Relaxed structures: Ag2O

Films of Ag2O were cut with (10-10), (11-20) or (10-11) faces. Each has the bulk's composition, and bare surfaces. The in-plane lattice was held at the bulk's, and all atoms relaxed.

The (10-10) surface of Ag2O (P-3m1), 11.1 Å film, relaxed in PBE:
12
Lattice="3.1963 0 0 0 4.9835 0 0 0 23.1573" pbc="T T F"
Ag 0 4.016 6.87
O 1.598 0.519 7.076
Ag 0 1.598 8.288
Ag 1.598 3.597 9.309
O 0 4.922 10.138
Ag 1.598 1.428 11.081
Ag 0 3.555 12.077
O 1.598 0.062 13.019
Ag 0 1.386 13.849
Ag 1.598 3.385 14.869
O 0 4.465 16.082
Ag 1.598 0.968 16.288

The (11-20) surface of Ag2O (P-3m1), 12.8 Å film, relaxed in PBE:
24
Lattice="4.9835 0 0 0 5.5361 0 0 0 24.1955" pbc="T T F"
O 0 2.768 6.526
Ag 1.408 1.017 6.586
Ag 3.575 4.519 6.586
O 0 0 8.063
Ag 3.583 1.859 8.064
Ag 1.4 3.677 8.064
Ag 1.459 0.939 9.686
Ag 3.525 4.597 9.686
O 0 2.768 9.778
O 0 0 11.244
Ag 3.55 1.84 11.314
Ag 1.434 3.696 11.314
Ag 1.434 0.928 12.881
Ag 3.55 4.608 12.881
O 0 2.768 12.951
O 0 0 14.417
Ag 3.525 1.829 14.509
Ag 1.459 3.707 14.509
Ag 1.4 0.909 16.131
O 0 2.768 16.132
Ag 3.583 4.627 16.131
Ag 3.575 1.751 17.609
Ag 1.408 3.785 17.609
O 0 0 17.67

The (10-11) surface of Ag2O (P-3m1), 12.1 Å film, relaxed in PBE:
15
Lattice="3.1963 0 0 -1.5981 5.7007 0 0 0 22.9036" pbc="T T F"
O 1.598 1.375 6.489
Ag 1.598 5.438 6.521
Ag 0 3.041 6.7
Ag 1.598 0.805 8.824
Ag 1.598 4.165 9.064
O 0 2.418 9.194
Ag 0 2.331 11.424
Ag 1.598 0.031 11.479
O 1.598 4.031 11.452
O 0 5.645 13.709
Ag 1.598 3.897 13.839
Ag 0 1.557 14.08
Ag 0 5.022 16.204
O 0 0.987 16.414
Ag 1.598 2.624 16.383
